Relaxed structures: IrCuAl2

In IrCuAl2, one Al atom in 24 (12-fold site) was replaced by Si, Cd or Sn. All runs used one cell of 48 atoms, in which the atoms and the lattice relaxed.

IrCuAl2 (Cmme), relaxed in HISS:
{"group": "Cmme", "cell": {"a": 5.04, "b": 8.066, "c": 5.178}, "sites": [["Al", "4b", 0.25, 0, 0.5], ["Al", "4g", 0, 0.25, 0.8305], ["Cu", "4a", 0.25, 0, 0], ["Ir", "4g", 0, 0.25, 0.3223]]}

Si substituting for Al (12-fold site) in IrCuAl2 (Cmme), 1 in 24, relaxed in r2SCAN:
{"group": "C222", "cell": {"a": 8.012, "b": 15.234, "c": 10.431}, "sites": [["Al", "2a", 0, 0, 0], ["Al", "2b", 0, 0.5, 0], ["Al", "2c", 0, 0.5, 0.5], ["Al", "4g", 0, 0.1667, 0], ["Al", "4g", 0, 0.3333, 0], ["Al", "4h", 0, 0.1663, 0.5], ["Al", "4h", 0, 0.3337, 0.5], ["Al", "4k", 0.25, 0.25, 0.3386], ["Al", "4k", 0.25, 0.25, 0.8375], ["Al", "8l", 0.2488, 0.4149, 0.6645], ["Al", "8l", 0.2491, 0.0831, 0.1629], ["Cu", "4i", 0, 0, 0.2518], ["Cu", "4j", 0, 0.5, 0.2499], ["Cu", "8l", 0.0006, 0.1673, 0.2497], ["Cu", "8l", 0.0019, 0.3337, 0.2503], ["Ir", "4k", 0.25, 0.25, 0.0921], ["Ir", "4k", 0.25, 0.25, 0.5915], ["Ir", "8l", 0.244, 0.0799, 0.4095], ["Ir", "8l", 0.2499, 0.4165, 0.9089], ["Si", "2d", 0, 0, 0.5]]}

Si substituting for Al (12-fold site) in IrCuAl2 (Cmme), 1 in 24, relaxed in PBEsol:
{"group": "C222", "cell": {"a": 7.996, "b": 15.224, "c": 10.419}, "sites": [["Al", "2a", 0, 0, 0], ["Al", "2b", 0, 0.5, 0], ["Al", "2c", 0, 0.5, 0.5], ["Al", "4g", 0, 0.1667, 0], ["Al", "4g", 0, 0.3333, 0], ["Al", "4h", 0, 0.1664, 0.5], ["Al", "4h", 0, 0.3337, 0.5], ["Al", "4k", 0.25, 0.25, 0.3386], ["Al", "4k", 0.25, 0.25, 0.8376], ["Al", "8l", 0.249, 0.4149, 0.6645], ["Al", "8l", 0.2492, 0.0831, 0.1629], ["Cu", "4i", 0, 0, 0.252], ["Cu", "4j", 0, 0.5, 0.2499], ["Cu", "8l", 0.0007, 0.1673, 0.2497], ["Cu", "8l", 0.0018, 0.3336, 0.2503], ["Ir", "4k", 0.25, 0.25, 0.0925], ["Ir", "4k", 0.25, 0.25, 0.5917], ["Ir", "8l", 0.2442, 0.0798, 0.4093], ["Ir", "8l", 0.2499, 0.4165, 0.9086], ["Si", "2d", 0, 0, 0.5]]}

Si substituting for Al (12-fold site) in IrCuAl2 (Cmme), 1 in 24, relaxed in HSE06:
{"group": "C222", "cell": {"a": 8.046, "b": 15.211, "c": 10.421}, "sites": [["Al", "2a", 0, 0, 0], ["Al", "2b", 0, 0.5, 0], ["Al", "2c", 0, 0.5, 0.5], ["Al", "4g", 0, 0.1667, 0], ["Al", "4g", 0, 0.3333, 0], ["Al", "4h", 0, 0.1663, 0.5], ["Al", "4h", 0, 0.3336, 0.5], ["Al", "4k", 0.25, 0.25, 0.3377], ["Al", "4k", 0.25, 0.25, 0.8365], ["Al", "8l", 0.2491, 0.4149, 0.6654], ["Al", "8l", 0.2491, 0.0831, 0.1639], ["Cu", "4i", 0, 0, 0.2516], ["Cu", "4j", 0, 0.5, 0.2499], ["Cu", "8l", 0.0007, 0.1673, 0.2496], ["Cu", "8l", 0.0018, 0.3337, 0.2502], ["Ir", "4k", 0.25, 0.25, 0.0908], ["Ir", "4k", 0.25, 0.25, 0.5908], ["Ir", "8l", 0.2439, 0.0798, 0.41], ["Ir", "8l", 0.2499, 0.4165, 0.9102], ["Si", "2d", 0, 0, 0.5]]}

Si substituting for Al (12-fold site) in IrCuAl2 (Cmme), 1 in 24, relaxed in HISS:
{"group": "C222", "cell": {"a": 8.021, "b": 15.141, "c": 10.38}, "sites": [["Al", "2a", 0, 0, 0], ["Al", "2b", 0, 0.5, 0], ["Al", "2c", 0, 0.5, 0.5], ["Al", "4g", 0, 0.1667, 0], ["Al", "4g", 0, 0.3333, 0], ["Al", "4h", 0, 0.1663, 0.5], ["Al", "4h", 0, 0.3336, 0.5], ["Al", "4k", 0.25, 0.25, 0.3375], ["Al", "4k", 0.25, 0.25, 0.8362], ["Al", "8l", 0.2491, 0.0831, 0.1642], ["Al", "8l", 0.2492, 0.415, 0.6656], ["Cu", "4i", 0, 0, 0.2514], ["Cu", "4j", 0, 0.5, 0.2499], ["Cu", "8l", 0.0007, 0.1673, 0.2495], ["Cu", "8l", 0.0017, 0.3337, 0.2502], ["Ir", "4k", 0.25, 0.25, 0.0906], ["Ir", "4k", 0.25, 0.25, 0.5907], ["Ir", "8l", 0.2437, 0.0798, 0.4101], ["Ir", "8l", 0.2499, 0.4165, 0.9104], ["Si", "2d", 0, 0, 0.5]]}

Cd substituting for Al (12-fold site) in IrCuAl2 (Cmme), 1 in 24, relaxed in r2SCAN:
{"group": "C222", "cell": {"a": 8.125, "b": 15.25, "c": 10.39}, "sites": [["Al", "2a", 0, 0, 0], ["Al", "2b", 0, 0.5, 0], ["Al", "2c", 0, 0.5, 0.5], ["Al", "4g", 0, 0.1667, 0], ["Al", "4g", 0, 0.3333, 0], ["Al", "4h", 0, 0.167, 0.5], ["Al", "4h", 0, 0.3323, 0.5], ["Al", "4k", 0.25, 0.25, 0.3334], ["Al", "4k", 0.25, 0.25, 0.8349], ["Al", "8l", 0.2483, 0.418, 0.6633], ["Al", "8l", 0.2489, 0.4164, 0.1636], ["Cd", "2d", 0, 0, 0.5], ["Cu", "4i", 0, 0, 0.2436], ["Cu", "4j", 0, 0.5, 0.2494], ["Cu", "8l", 0.0011, 0.1657, 0.7496], ["Cu", "8l", 0.0016, 0.3325, 0.7512], ["Ir", "4k", 0.25, 0.25, 0.0877], ["Ir", "4k", 0.25, 0.25, 0.59], ["Ir", "8l", 0.2382, 0.4112, 0.4062], ["Ir", "8l", 0.2499, 0.0833, 0.9106]]}

Cd substituting for Al (12-fold site) in IrCuAl2 (Cmme), 1 in 24, relaxed in PBEsol:
{"group": "C222", "cell": {"a": 8.11, "b": 15.228, "c": 10.377}, "sites": [["Al", "2a", 0, 0, 0], ["Al", "2b", 0, 0.5, 0], ["Al", "2c", 0, 0.5, 0.5], ["Al", "4g", 0, 0.1667, 0], ["Al", "4g", 0, 0.3333, 0], ["Al", "4h", 0, 0.1667, 0.5], ["Al", "4h", 0, 0.3322, 0.5], ["Al", "4k", 0.25, 0.25, 0.3331], ["Al", "4k", 0.25, 0.25, 0.8347], ["Al", "8l", 0.2488, 0.4182, 0.6632], ["Al", "8l", 0.249, 0.4164, 0.1637], ["Cd", "2d", 0, 0, 0.5], ["Cu", "4i", 0, 0, 0.2438], ["Cu", "4j", 0, 0.5, 0.2495], ["Cu", "8l", 0.0011, 0.1658, 0.7497], ["Cu", "8l", 0.0016, 0.3326, 0.751], ["Ir", "4k", 0.25, 0.25, 0.0877], ["Ir", "4k", 0.25, 0.25, 0.59], ["Ir", "8l", 0.2385, 0.4113, 0.4061], ["Ir", "8l", 0.2498, 0.0833, 0.9104]]}

Cd substituting for Al (12-fold site) in IrCuAl2 (Cmme), 1 in 24, relaxed in HSE06:
{"group": "C222", "cell": {"a": 8.159, "b": 15.238, "c": 10.376}, "sites": [["Al", "2a", 0, 0, 0], ["Al", "2b", 0, 0.5, 0], ["Al", "2c", 0, 0.5, 0.5], ["Al", "4g", 0, 0.1667, 0], ["Al", "4g", 0, 0.3333, 0], ["Al", "4h", 0, 0.1672, 0.5], ["Al", "4h", 0, 0.3324, 0.5], ["Al", "4k", 0.25, 0.25, 0.3329], ["Al", "4k", 0.25, 0.25, 0.8343], ["Al", "8l", 0.2484, 0.418, 0.6638], ["Al", "8l", 0.2487, 0.4163, 0.1644], ["Cd", "2d", 0, 0, 0.5], ["Cu", "4i", 0, 0, 0.2437], ["Cu", "4j", 0, 0.5, 0.2494], ["Cu", "8l", 0.0011, 0.1657, 0.7497], ["Cu", "8l", 0.0016, 0.3325, 0.751], ["Ir", "4k", 0.25, 0.25, 0.0869], ["Ir", "4k", 0.25, 0.25, 0.5894], ["Ir", "8l", 0.2381, 0.4112, 0.4071], ["Ir", "8l", 0.2498, 0.0832, 0.9115]]}

Cd substituting for Al (12-fold site) in IrCuAl2 (Cmme), 1 in 24, relaxed in HISS:
{"group": "C222", "cell": {"a": 8.136, "b": 15.172, "c": 10.336}, "sites": [["Al", "2a", 0, 0, 0], ["Al", "2b", 0, 0.5, 0], ["Al", "2c", 0, 0.5, 0.5], ["Al", "4g", 0, 0.1667, 0], ["Al", "4g", 0, 0.3332, 0], ["Al", "4h", 0, 0.1673, 0.5], ["Al", "4h", 0, 0.3325, 0.5], ["Al", "4k", 0.25, 0.25, 0.3328], ["Al", "4k", 0.25, 0.25, 0.8341], ["Al", "8l", 0.2483, 0.418, 0.6641], ["Al", "8l", 0.2487, 0.4163, 0.1646], ["Cd", "2d", 0, 0, 0.5], ["Cu", "4i", 0, 0, 0.2438], ["Cu", "4j", 0, 0.5, 0.2494], ["Cu", "8l", 0.0011, 0.1657, 0.7497], ["Cu", "8l", 0.0016, 0.3325, 0.751], ["Ir", "4k", 0.25, 0.25, 0.0867], ["Ir", "4k", 0.25, 0.25, 0.5892], ["Ir", "8l", 0.2381, 0.4113, 0.4073], ["Ir", "8l", 0.2498, 0.0832, 0.9117]]}

Sn substituting for Al (12-fold site) in IrCuAl2 (Cmme), 1 in 24, relaxed in r2SCAN:
{"group": "C222", "cell": {"a": 8.069, "b": 15.333, "c": 10.452}, "sites": [["Al", "2a", 0, 0, 0], ["Al", "2b", 0, 0.5, 0], ["Al", "2c", 0, 0.5, 0.5], ["Al", "4g", 0, 0.1667, 0], ["Al", "4g", 0, 0.3333, 0], ["Al", "4h", 0, 0.171, 0.5], ["Al", "4h", 0, 0.3341, 0.5], ["Al", "4k", 0.25, 0.25, 0.335], ["Al", "4k", 0.25, 0.25, 0.8375], ["Al", "8l", 0.2446, 0.4153, 0.665], ["Al", "8l", 0.2493, 0.4162, 0.1612], ["Cu", "4i", 0, 0, 0.2434], ["Cu", "4j", 0, 0.5, 0.2492], ["Cu", "8l", 0.0007, 0.3324, 0.2484], ["Cu", "8l", 0.0008, 0.1663, 0.7506], ["Ir", "4k", 0.25, 0.25, 0.09], ["Ir", "4k", 0.25, 0.25, 0.5919], ["Ir", "8l", 0.244, 0.4128, 0.405], ["Ir", "8l", 0.2499, 0.0831, 0.9091], ["Sn", "2d", 0, 0, 0.5]]}

Sn substituting for Al (12-fold site) in IrCuAl2 (Cmme), 1 in 24, relaxed in PBEsol:
{"group": "C222", "cell": {"a": 8.051, "b": 15.319, "c": 10.441}, "sites": [["Al", "2a", 0, 0, 0], ["Al", "2b", 0, 0.5, 0], ["Al", "2c", 0, 0.5, 0.5], ["Al", "4g", 0, 0.1667, 0], ["Al", "4g", 0, 0.3333, 0], ["Al", "4h", 0, 0.1708, 0.5], ["Al", "4h", 0, 0.334, 0.5], ["Al", "4k", 0.25, 0.25, 0.3349], ["Al", "4k", 0.25, 0.25, 0.8374], ["Al", "8l", 0.2449, 0.4154, 0.6649], ["Al", "8l", 0.2493, 0.4162, 0.1613], ["Cu", "4i", 0, 0, 0.2435], ["Cu", "4j", 0, 0.5, 0.2493], ["Cu", "8l", 0.0007, 0.3325, 0.2485], ["Cu", "8l", 0.0008, 0.1663, 0.7506], ["Ir", "4k", 0.25, 0.25, 0.0902], ["Ir", "4k", 0.25, 0.25, 0.5921], ["Ir", "8l", 0.244, 0.4128, 0.4048], ["Ir", "8l", 0.2499, 0.0831, 0.9088], ["Sn", "2d", 0, 0, 0.5]]}

Sn substituting for Al (12-fold site) in IrCuAl2 (Cmme), 1 in 24, relaxed in r2SCAN+SOC:
{"group": "C222", "cell": {"a": 8.063, "b": 15.336, "c": 10.454}, "sites": [["Al", "2a", 0, 0, 0], ["Al", "2b", 0, 0.5, 0], ["Al", "2c", 0, 0.5, 0.5], ["Al", "4g", 0, 0.1667, 0], ["Al", "4g", 0, 0.3333, 0], ["Al", "4h", 0, 0.1709, 0.5], ["Al", "4h", 0, 0.3341, 0.5], ["Al", "4k", 0.25, 0.25, 0.335], ["Al", "4k", 0.25, 0.25, 0.8374], ["Al", "8l", 0.2446, 0.4153, 0.6649], ["Al", "8l", 0.2493, 0.4162, 0.1612], ["Cu", "4i", 0, 0, 0.2434], ["Cu", "4j", 0, 0.5, 0.2492], ["Cu", "8l", 0.0007, 0.3324, 0.2484], ["Cu", "8l", 0.0008, 0.1663, 0.7506], ["Ir", "4k", 0.25, 0.25, 0.09], ["Ir", "4k", 0.25, 0.25, 0.5921], ["Ir", "8l", 0.2441, 0.4127, 0.4047], ["Ir", "8l", 0.2499, 0.0831, 0.909], ["Sn", "2d", 0, 0, 0.5]]}

Sn substituting for Al (12-fold site) in IrCuAl2 (Cmme), 1 in 24, relaxed in HSE06:
{"group": "C222", "cell": {"a": 8.107, "b": 15.308, "c": 10.438}, "sites": [["Al", "2a", 0, 0, 0], ["Al", "2b", 0, 0.5, 0], ["Al", "2c", 0, 0.5, 0.5], ["Al", "4g", 0, 0.1667, 0], ["Al", "4g", 0, 0.3332, 0], ["Al", "4h", 0, 0.1711, 0.5], ["Al", "4h", 0, 0.3342, 0.5], ["Al", "4k", 0.25, 0.25, 0.3342], ["Al", "4k", 0.25, 0.25, 0.8363], ["Al", "8l", 0.2448, 0.4151, 0.6659], ["Al", "8l", 0.2492, 0.4162, 0.1625], ["Cu", "4i", 0, 0, 0.2433], ["Cu", "4j", 0, 0.5, 0.2492], ["Cu", "8l", 0.0007, 0.1663, 0.7507], ["Cu", "8l", 0.0008, 0.3325, 0.2485], ["Ir", "4k", 0.25, 0.25, 0.0886], ["Ir", "4k", 0.25, 0.25, 0.5913], ["Ir", "8l", 0.2442, 0.4129, 0.4059], ["Ir", "8l", 0.2499, 0.083, 0.9105], ["Sn", "2d", 0, 0, 0.5]]}

Sn substituting for Al (12-fold site) in IrCuAl2 (Cmme), 1 in 24, relaxed in HISS:
{"group": "C222", "cell": {"a": 8.083, "b": 15.233, "c": 10.402}, "sites": [["Al", "2a", 0, 0, 0], ["Al", "2b", 0, 0.5, 0], ["Al", "2c", 0, 0.5, 0.5], ["Al", "4g", 0, 0.1667, 0], ["Al", "4g", 0, 0.3332, 0], ["Al", "4h", 0, 0.1711, 0.5], ["Al", "4h", 0, 0.3342, 0.5], ["Al", "4k", 0.25, 0.25, 0.334], ["Al", "4k", 0.25, 0.25, 0.8359], ["Al", "8l", 0.2448, 0.4151, 0.6663], ["Al", "8l", 0.2492, 0.4162, 0.1628], ["Cu", "4i", 0, 0, 0.2435], ["Cu", "4j", 0, 0.5, 0.2491], ["Cu", "8l", 0.0007, 0.1664, 0.7508], ["Cu", "8l", 0.0008, 0.3325, 0.2486], ["Ir", "4k", 0.25, 0.25, 0.0883], ["Ir", "4k", 0.25, 0.25, 0.591], ["Ir", "8l", 0.2444, 0.4131, 0.4061], ["Ir", "8l", 0.2499, 0.0831, 0.9108], ["Sn", "2d", 0, 0, 0.5]]}
